Relaxed structures: YRe2SiC

Hydrostatic pressure was applied to YRe2SiC. The atoms and the lattice relaxed at each pressure.

YRe2SiC (Cmcm), at 2 GPa, relaxed in PBE (GPAW):
{"group": "Cmcm", "cell": {"a": 3.93, "b": 10.87, "c": 7.26}, "sites": [["C", "4a", 0, 0, 0], ["Re", "8f", 0, 0.1735, 0.5617], ["Si", "4c", 0, 0.2644, 0.25], ["Y", "4c", 0, 0.4576, 0.75]]}

YRe2SiC (Cmcm), at 4 GPa, relaxed in PBE (GPAW):
{"group": "Cmcm", "cell": {"a": 3.913, "b": 10.845, "c": 7.241}, "sites": [["C", "4a", 0, 0, 0], ["Re", "8f", 0, 0.1736, 0.0617], ["Si", "4c", 0, 0.2641, 0.75], ["Y", "4c", 0, 0.4577, 0.25]]}

YRe2SiC (Cmcm), at 8 GPa, relaxed in PBE (GPAW):
{"group": "Cmcm", "cell": {"a": 3.882, "b": 10.798, "c": 7.206}, "sites": [["C", "4a", 0, 0, 0], ["Re", "8f", 0, 0.1736, 0.5618], ["Si", "4c", 0, 0.2635, 0.25], ["Y", "4c", 0, 0.4579, 0.75]]}
